Relaxed structures: TaRhCu4

In TaRhCu4, a fraction x of the Ta atoms was replaced by Ti. Every composition used one cell of 24 atoms with 4 of these sites, and the atoms and the lattice relaxed.

Ta3TiRh4Cu16 (P-43m), relaxed in PBEsol (Quantum ESPRESSO):
{"group": "P-43m", "cell": {"a": 6.672}, "sites": [["Cu", "4e", 0.375, 0.375, 0.625], ["Cu", "12i", 0.1242, 0.1242, 0.6255], ["Rh", "4e", 0.2529, 0.2529, 0.2529], ["Ta", "3c", 0, 0.5, 0.5], ["Ti", "1a", 0, 0, 0]]}

TaTiRh2Cu8 (P-4m2), relaxed in r2SCAN (VASP):
{"group": "P-4m2", "cell": {"a": 4.743, "c": 6.709}, "sites": [["Cu", "4j", 0, 0.2489, 0.3742], ["Cu", "4k", 0.25, 0.5, 0.1237], ["Rh", "2g", 0, 0.5, 0.7439], ["Ta", "1c", 0.5, 0.5, 0.5], ["Ti", "1a", 0, 0, 0]]}

TaTiRh2Cu8 (P-4m2), relaxed in PBEsol (Quantum ESPRESSO):
{"group": "P-4m2", "cell": {"a": 4.715, "c": 6.669}, "sites": [["Cu", "4j", 0, 0.249, 0.3742], ["Cu", "4k", 0.25, 0.5, 0.1238], ["Rh", "2g", 0, 0.5, 0.7444], ["Ta", "1c", 0.5, 0.5, 0.5], ["Ti", "1a", 0, 0, 0]]}

TaTi3Rh4Cu16 (P-43m), relaxed in PBEsol (Quantum ESPRESSO):
{"group": "P-43m", "cell": {"a": 6.664}, "sites": [["Cu", "4e", 0.3754, 0.3754, 0.6246], ["Cu", "12i", 0.1253, 0.1253, 0.624], ["Rh", "4e", 0.2473, 0.2473, 0.2473], ["Ta", "1a", 0, 0, 0], ["Ti", "3c", 0, 0.5, 0.5]]}
